Relaxed structures: NbWSe4

In NbWSe4, every Se atom was replaced by S or Te. Each began in the structure of NbWSe4, and the atoms and the lattice relaxed within its symmetry.

NbWS4 (P-6m2), held on the lattice of NbWSe4, relaxed in rVV10:
{"group": "P-6m2", "cell": {"a": 3.427, "c": 13.05}, "sites": [["Nb", "1b", 0, 0, 0.5], ["S", "2g", 0, 0, 0.1166], ["S", "2i", "2/3", "1/3", 0.3801], ["W", "1e", "2/3", "1/3", 0]]}
